Relaxed structures: GaAlSb2

In GaAlSb2, every Sb atom was replaced by N, P, As or Bi. Each began in the structure of GaAlSb2, and the atoms and the lattice relaxed within its symmetry.

GaAlBi2 (P3m1), held on the lattice of GaAlSb2, relaxed in PBE (VASP):
{"group": "P3m1", "cell": {"a": 4.39, "c": 7.224}, "sites": [["Al", "1a", 0, 0, 0.9996], ["Bi", "1a", 0, 0, 0.3742], ["Bi", "1b", "1/3", "2/3", 0.8749], ["Ga", "1b", "1/3", "2/3", 0.5011]]}
